Orthorhombic Ba4Sr6CoPd from first principles

Ba4Sr6CoPd was modelled from Ba2Sr3Pd (Immm) by making a 1 + 1 superlattice of Pd and Pt (001) planes (on the ordered crystal's own axes), then replacing Pt by Co.

PBEsol: plane-wave DFT (GPAW), gave the structure
MACE-MPA-0: machine-learned potential, relaxed for itself

Computing times, on virtual CPUs of a shared Intel Xeon server
Method | k-points | One run
PBEsol (GPAW) | 7×5×2 | 16 min on 8 CPUs
MACE-MPA-0 | n/a | under 1 s on 1 CPU
PBEsol+DMFT (w2dynamics) | 8×6×2 | not given
One run is the wall time to compute the 12-atom cell from scratch, at fixed geometry with those k-points, plus any analysis of its bands, orbitals and charges, which differs between methods. DMFT's k-points and times are for primitive cells, which can have fewer atoms, and one run covers its bands and all the iterations of its loop.

The density of states is a broadened average over interpolated bands, and can be 20% or more from the value at the Fermi level itself. The spins were started parallel, and another order may lie lower.

The crystal is orthorhombic (Pmmm). Its primitive cell in fractional coordinates:
a, b, c = 4.378, 5.865, 21.74 Å; α, β, γ = 90°, 90°, 90°
Sr 0 0 0
Sr 0.5 0.5 0.5
Sr 0 0 0.5945
Sr 0.5 0.5 0.0893
Sr 0.5 0.5 0.9107
Sr 0 0 0.4055
Co 0 0.5 0
Pd 0.5 0 0.5
Ba 0 0 0.8068
Ba 0.5 0.5 0.3024
Ba 0.5 0.5 0.6976
Ba 0 0 0.1932

Property | PBEsol | MACE-MPA-0
Formation energy (eV/atom) | 0.021 | −0.015
Spin moment per atom (μB) | 0.05 | n/a
Volume per atom (Å³) | 46.52 | 49.08
Bulk modulus (GPa) | n/a | 14
Density of states within 0.4 eV of E_F (states/eV per atom) | 1.29 | n/a

It has no band gap in PBEsol. Dynamical mean-field theory (PBEsol+DMFT in w2dynamics; U = 7.3 eV and J = 0.88 eV on Co d) describes the paramagnet at 600 K. Such results depend on U and J. The paramagnet is a metal whose quasiparticles are damped, so its mass enhancement is rough. It has a mass enhancement of 1.5 and unscreened d moments of up to 0.9 μB.

At 0 K, MACE-MPA-0 finds no imaginary vibration in a supercell of 48 atoms. In PBEsol it is unstable against its elements.